Relaxed structures: Pt3Zn3Ga2

In Pt3Zn3Ga2, every Zn atom was replaced by Mg or Cd. Each began in the structure of Pt3Zn3Ga2, and the atoms and the lattice relaxed within its symmetry.

Pt3Mg3Ga2 (Pmm2), unstable to distortion according to a learned potential, relaxed in PBE (GPAW):
{"group": "Pmm2", "cell": {"a": 4.669, "b": 5.93, "c": 4.734}, "sites": [["Ga", "1a", 0, 0, 0.3696], ["Ga", "1d", 0.5, 0.5, 0.6544], ["Mg", "1b", 0, 0.5, 0.3467], ["Mg", "2h", 0.5, 0.2399, 0.144], ["Pt", "1c", 0.5, 0, 0.627], ["Pt", "2g", 0, 0.2528, 0.8571]]}

Pt3Cd3Ga2 (Pmm2), held on the lattice of Pt3Zn3Ga2, relaxed in PBE (GPAW):
{"group": "Pmm2", "cell": {"a": 4.581, "b": 5.68, "c": 4.66}, "sites": [["Cd", "1b", 0, 0.5, 0.3406], ["Cd", "2h", 0.5, 0.2474, 0.1552], ["Ga", "1a", 0, 0, 0.3561], ["Ga", "1d", 0.5, 0.5, 0.6751], ["Pt", "1c", 0.5, 0, 0.6402], ["Pt", "2g", 0, 0.2481, 0.8388]]}
